Relaxed structures: Sr2Hf3S8

In Sr2Hf3S8, a fraction x of the Sr atoms was replaced by Ba. Every composition used one cell of 13 atoms with 2 of these sites, and the atoms and the lattice relaxed.

Sr2Hf3S8 (C2/m), relaxed in LDA (SIESTA):
{"group": "C2/m", "cell": {"a": 13.984, "b": 7.376, "c": 6.368, "beta": 108.1}, "sites": [["Hf", "2a", 0, 0, 0], ["Hf", "4h", 0, 0.2617, 0.5], ["S", "4i", 0.1044, 0, 0.4002], ["S", "4i", 0.1139, 0.5, 0.4549], ["S", "8j", 0.1045, 0.2371, 0.8978], ["Sr", "4i", 0.2403, 0.5, 0.1683]]}

BaSrHf3S8 (Cm), relaxed in PBEsol (our DFT code):
{"group": "Cm", "cell": {"a": 14.451, "b": 7.505, "c": 6.452, "beta": 108.16}, "sites": [["Ba", "2a", 0.2632, 0, 0.8327], ["Hf", "2a", 0.4998, 0.5, 0.9965], ["Hf", "4b", 0.0013, 0.2615, 0.4996], ["S", "2a", 0.1011, 0, 0.3977], ["S", "2a", 0.1114, 0.5, 0.4505], ["S", "2a", 0.3901, 0, 0.5353], ["S", "2a", 0.3989, 0.5, 0.5989], ["S", "4b", 0.1009, 0.2388, 0.8991], ["S", "4b", 0.3961, 0.2738, 0.1094], ["Sr", "2a", 0.239, 0.5, 0.1722]]}

BaSrHf3S8 (Cm), relaxed in LDA (SIESTA):
{"group": "Cm", "cell": {"a": 14.267, "b": 7.407, "c": 6.412, "beta": 107.84}, "sites": [["Ba", "2a", 0.2625, 0, 0.8313], ["Hf", "2a", 0.4998, 0.5, 0.996], ["Hf", "4b", 0.0013, 0.2611, 0.4998], ["S", "2a", 0.1018, 0, 0.3957], ["S", "2a", 0.1136, 0.5, 0.4556], ["S", "2a", 0.3878, 0, 0.5293], ["S", "2a", 0.3981, 0.5, 0.6006], ["S", "4b", 0.1, 0.2422, 0.8986], ["S", "4b", 0.3968, 0.2716, 0.1104], ["Sr", "2a", 0.2401, 0.5, 0.1739]]}

Ba2Hf3S8 (C2/m), relaxed in PBEsol (our DFT code):
{"group": "C2/m", "cell": {"a": 14.764, "b": 7.521, "c": 6.486, "beta": 107.93}, "sites": [["Ba", "4i", 0.2381, 0.5, 0.173], ["Hf", "2a", 0, 0, 0], ["Hf", "4h", 0, 0.2611, 0.5], ["S", "4i", 0.0985, 0, 0.3973], ["S", "4i", 0.1089, 0.5, 0.4616], ["S", "8j", 0.0996, 0.2322, 0.8925]]}

Ba2Hf3S8 (C2/m), relaxed in LDA (SIESTA):
{"group": "C2/m", "cell": {"a": 14.585, "b": 7.417, "c": 6.448, "beta": 107.59}, "sites": [["Ba", "4i", 0.2388, 0.5, 0.1748], ["Hf", "2a", 0, 0, 0], ["Hf", "4h", 0, 0.2606, 0.5], ["S", "4i", 0.0993, 0, 0.3953], ["S", "4i", 0.1111, 0.5, 0.4677], ["S", "8j", 0.0987, 0.2351, 0.8916]]}
